Relaxed structures: Ti2Sn3SSe9

In Ti2Sn3SSe9, one Se atom in 18 (site 6 of 9) was replaced by P, Br or Bi. All runs used one cell of 30 atoms, in which the atoms and the lattice relaxed.

P substituting for Se (site 6 of 9) in Ti2Sn3SSe9 (P1), 1 in 18, relaxed in rVV10:
30
Lattice="6.7324 1.8794 -0.3368 -0.0009 7.5208 0.0006 -0.9618 -3.7592 14.7292" pbc="T T T"
Sn 0.085 3.793 0
Sn 0.061 7.48 0.009
Se 4.238 1.866 0.908
Se 4.217 5.659 0.914
P 0.934 5.638 1.686
Se 0.918 1.879 1.834
Sn 5.313 7.52 2.628
Sn 5.113 3.763 2.664
Se 2.803 -0.012 4.111
Se 2.738 3.777 4.136
Se 5.921 1.897 4.559
Se 5.932 5.625 4.564
Ti 3.586 1.857 5.752
Ti 3.599 5.67 5.75
Se 1.243 1.886 6.836
Se 1.256 5.634 6.852
Se 4.471 0.007 7.341
Se 4.477 3.758 7.328
Sn 1.998 0.003 8.74
Sn 2.054 3.751 8.74
Se -0.341 -0.021 10.18
Se -0.314 3.774 10.162
S 2.786 1.862 10.437
S 2.861 5.653 10.439
Ti 0.807 -1.87 11.643
Ti 0.705 1.906 11.722
Se 5.059 3.753 12.44
Se 5.123 -0.006 12.585
Se 1.566 -0.005 13.276
Se 1.566 3.759 13.266

P substituting for Se (site 6 of 9) in Ti2Sn3SSe9 (P1), 1 in 18, relaxed in HSE06+D3(BJ):
30
Lattice="6.6256 1.8244 -0.2982 -0.0011 7.3019 0.0028 -0.9008 -3.6454 13.9777" pbc="T T T"
Sn 0.068 3.675 0.016
Sn 0.051 7.254 0.018
Se 4.2 1.809 0.905
Se 4.205 5.494 0.899
P 0.94 5.472 1.599
Se 0.892 1.817 1.756
Sn 5.3 7.299 2.517
Sn 5.072 3.65 2.563
Se 2.772 -0.014 3.859
Se 2.692 3.674 3.893
Se 5.872 1.836 4.346
Se 5.887 5.46 4.348
Ti 3.545 1.819 5.429
Ti 3.569 5.521 5.433
Se 1.249 1.82 6.55
Se 1.261 5.467 6.57
Se 4.416 0.01 7.019
Se 4.431 3.648 6.999
Sn 2.04 -0.008 8.311
Sn 2.086 3.634 8.306
Se -0.301 -0.018 9.582
Se -0.268 3.666 9.56
S 2.783 1.805 9.899
S 2.853 5.474 9.905
Ti 0.752 -1.76 11.074
Ti 0.627 1.892 11.133
Se 4.961 3.641 11.848
Se 5.042 -0.009 11.992
Se 1.576 0.009 12.613
Se 1.558 3.65 12.613

Br substituting for Se (site 6 of 9) in Ti2Sn3SSe9 (P1), 1 in 18, relaxed in rVV10:
30
Lattice="6.883 1.885 -0.2603 -0.0072 7.5658 -0.0021 -0.8111 -3.7861 14.7143" pbc="T T T"
Se 4.461 1.87 0.958
Se 4.472 5.677 0.956
Se 0.956 1.898 1.706
Br 1.007 5.678 1.795
Sn 5.347 3.763 2.752
Sn 5.065 7.551 2.847
Se 2.955 3.749 4.181
Se 2.811 -0.023 4.258
Se 6.13 1.844 4.585
Se 6.121 5.679 4.582
Ti 3.815 2.001 5.825
Ti 3.83 5.719 5.85
Se 1.427 5.656 6.848
Se 1.433 1.878 6.852
Se 4.692 -0.019 7.396
Se 4.653 3.767 7.422
Sn 2.195 -0.011 8.733
Sn 2.107 3.776 8.746
Se -0.166 0.013 10.164
Se -0.211 3.785 10.193
S 2.993 1.912 10.48
S 2.945 5.661 10.479
Ti 0.937 1.811 11.603
Ti 0.938 -1.966 11.701
Se 5.282 0.013 12.482
Se 5.345 3.784 12.6
Se 1.67 0.016 13.323
Se 1.671 3.789 13.323
Sn -0.803 -3.697 14.55
Sn -0.799 -0.057 14.564

Br substituting for Se (site 6 of 9) in Ti2Sn3SSe9 (P1), 1 in 18, relaxed in HSE06+D3(BJ):
30
Lattice="6.7404 1.8251 -0.1954 -0.0006 7.3021 0.0003 -0.6807 -3.6504 14.1612" pbc="T T T"
Se 4.402 1.806 0.981
Se 4.409 5.491 0.98
Se 0.916 1.827 1.636
Br 0.978 5.475 1.71
Sn 5.256 3.646 2.718
Sn 5.019 7.297 2.807
Se 2.925 3.64 4.029
Se 2.786 -0.003 4.101
Se 6.065 1.795 4.443
Se 6.07 5.497 4.441
Ti 3.788 1.887 5.639
Ti 3.785 5.494 5.64
Se 1.457 1.824 6.673
Se 1.459 5.467 6.674
Se 4.666 -0.005 7.175
Se 4.641 3.648 7.201
Sn 2.276 -0.005 8.43
Sn 2.222 3.647 8.443
Se -0.071 0.005 9.74
Se -0.103 3.646 9.756
S 3.037 1.837 10.101
S 2.999 5.465 10.101
Ti 0.937 -1.832 11.243
Ti 0.956 1.817 11.18
Se 5.231 0.004 12.081
Se 5.305 3.65 12.196
Se 1.709 3.649 12.847
Se 1.713 0.004 12.851
Sn 6.056 -1.755 13.819
Sn 6.058 1.758 13.822
